Trigonal In2Ga3As2Sb3 from first principles

This crystal was derived from In2Al3P2Sb3 (R3m; itself made from AlSb by substitution) by replacing Al by Ga, then replacing P by As.

Method
r2SCAN: meta-GGA DFT (VASP), gave the structure
PBEsol: plane-wave DFT (VASP), relaxed for itself
PET-MAD-S 1.6: machine-learned potential, relaxed for itself

Computing times, on virtual CPUs of a shared AMD EPYC server
Method | k-points | One run
r2SCAN (VASP) | 8×8×8 | 2.8 min on 16 CPUs
PBEsol (VASP) | 8×8×8 | 3 min on 6 CPUs
HSE06 (VASP) | 5×5×5 | 1.9 h on 16 CPUs
PET-MAD-S 1.6 | n/a | under 1 s on 1 CPU
One run is the wall time to compute the 10-atom cell from scratch, at fixed geometry with those k-points, plus any analysis of its bands, orbitals and charges, which differs between methods.

Structure
The crystal is trigonal (R3m). Its primitive cell in fractional coordinates:
a, b, c = 4.331, 4.331, 17.916 Å; α, β, γ = 90°, 96.94°, 120°
Ga 0.1907 0.5953 0.786
Ga 0.6061 0.803 0.4091
Ga 0.8063 0.4032 0.2095
As 0.4978 0.2489 0.7467
As 0.6983 0.8491 0.5474
In 0.0001 0 0.0001
In 0.3981 0.199 0.5971
Sb 0.2906 0.6453 0.9358
Sb 0.906 0.453 0.359
Sb 0.1061 0.053 0.1591

Stability
At 0 K, PET-MAD-S 1.6 finds no imaginary vibration in a supercell of 40 atoms.

Properties
Method | Formation energy (eV/atom) | Volume per atom (Å³) | Bulk modulus (GPa)
r2SCAN | −0.264 | 28.82 | n/a
PBEsol | −0.125 | 28.51 | n/a
PET-MAD-S 1.6 | −0.267 | 28.77 | 50

It has no band gap in r2SCAN.